Relaxed structures: LiZrRhPb

One point defect at a time was put into LiZrRhPb: Zr vacancy; Pb vacancy. The perfect cell has 32 atoms. Its lattice was held, and the atoms relaxed.

LiZrRhPb (F-43m), relaxed in TM (VASP):
{"group": "F-43m", "cell": {"a": 6.498}, "sites": [["Li", "4a", 0, 0, 0], ["Pb", "4c", 0.25, 0.25, 0.25], ["Rh", "4b", 0, 0, 0.5], ["Zr", "4d", 0.25, 0.25, 0.75]]}

A neutral Zr vacancy in LiZrRhPb (F-43m), 32-atom cell, relaxed in r2SCAN (our DFT code):
{"group": "F-43m", "cell": {"a": 13.048}, "sites": [["Li", "16e", 0.1233, 0.1233, 0.1233], ["Li", "16e", 0.1716, 0.1716, 0.6716], ["Pb", "4a", 0, 0, 0], ["Pb", "4b", 0, 0, 0.5], ["Pb", "24g", 0.0031, 0.25, 0.25], ["Rh", "16e", 0.1215, 0.1215, 0.8785], ["Rh", "16e", 0.1248, 0.1248, 0.3752], ["Zr", "4c", 0.25, 0.25, 0.25], ["Zr", "24f", 0, 0, 0.259]]}

A neutral Zr vacancy in LiZrRhPb (F-43m), 32-atom cell, relaxed in PBEsol (our DFT code):
{"group": "F-43m", "cell": {"a": 12.957}, "sites": [["Li", "16e", 0.1233, 0.1233, 0.1233], ["Li", "16e", 0.1709, 0.1709, 0.6709], ["Pb", "4a", 0, 0, 0], ["Pb", "4b", 0, 0, 0.5], ["Pb", "24g", 0.0031, 0.25, 0.25], ["Rh", "16e", 0.1217, 0.1217, 0.8783], ["Rh", "16e", 0.1251, 0.1251, 0.3749], ["Zr", "4c", 0.25, 0.25, 0.25], ["Zr", "24f", 0, 0, 0.2586]]}

A neutral Zr vacancy in LiZrRhPb (F-43m), 32-atom cell, relaxed in LDA (VASP):
{"group": "F-43m", "cell": {"a": 12.858}, "sites": [["Li", "16e", 0.1234, 0.1234, 0.1234], ["Li", "16e", 0.1714, 0.1714, 0.6714], ["Pb", "4a", 0, 0, 0], ["Pb", "4b", 0, 0, 0.5], ["Pb", "24g", 0.0023, 0.25, 0.25], ["Rh", "16e", 0.1218, 0.1218, 0.8782], ["Rh", "16e", 0.1254, 0.1254, 0.3746], ["Zr", "4c", 0.25, 0.25, 0.25], ["Zr", "24f", 0, 0, 0.2579]]}

A neutral Pb vacancy in LiZrRhPb (F-43m), 32-atom cell, relaxed in r2SCAN (our DFT code):
{"group": "F-43m", "cell": {"a": 13.048}, "sites": [["Li", "16e", 0.1146, 0.1146, 0.1146], ["Li", "16e", 0.1242, 0.1242, 0.6242], ["Pb", "4b", 0, 0, 0.5], ["Pb", "24g", 0.0028, 0.25, 0.25], ["Rh", "16e", 0.1237, 0.1237, 0.3763], ["Rh", "16e", 0.1253, 0.1253, 0.8747], ["Zr", "4c", 0.25, 0.25, 0.25], ["Zr", "4d", 0.25, 0.25, 0.75], ["Zr", "24f", 0, 0, 0.2513]]}

A neutral Pb vacancy in LiZrRhPb (F-43m), 32-atom cell, relaxed in PBEsol (our DFT code):
{"group": "F-43m", "cell": {"a": 12.957}, "sites": [["Li", "16e", 0.1146, 0.1146, 0.1146], ["Li", "16e", 0.124, 0.124, 0.624], ["Pb", "4b", 0, 0, 0.5], ["Pb", "24g", 0.0027, 0.25, 0.25], ["Rh", "16e", 0.1237, 0.1237, 0.3763], ["Rh", "16e", 0.1251, 0.1251, 0.8749], ["Zr", "4c", 0.25, 0.25, 0.25], ["Zr", "4d", 0.25, 0.25, 0.75], ["Zr", "24f", 0, 0, 0.251]]}

A neutral Pb vacancy in LiZrRhPb (F-43m), 32-atom cell, relaxed in LDA (VASP):
{"group": "F-43m", "cell": {"a": 12.858}, "sites": [["Li", "16e", 0.1154, 0.1154, 0.1154], ["Li", "16e", 0.1236, 0.1236, 0.6236], ["Pb", "4b", 0, 0, 0.5], ["Pb", "24g", 0.0024, 0.25, 0.25], ["Rh", "16e", 0.1239, 0.1239, 0.3761], ["Rh", "16e", 0.125, 0.125, 0.875], ["Zr", "4c", 0.25, 0.25, 0.25], ["Zr", "4d", 0.25, 0.25, 0.75], ["Zr", "24f", 0, 0, 0.2503]]}
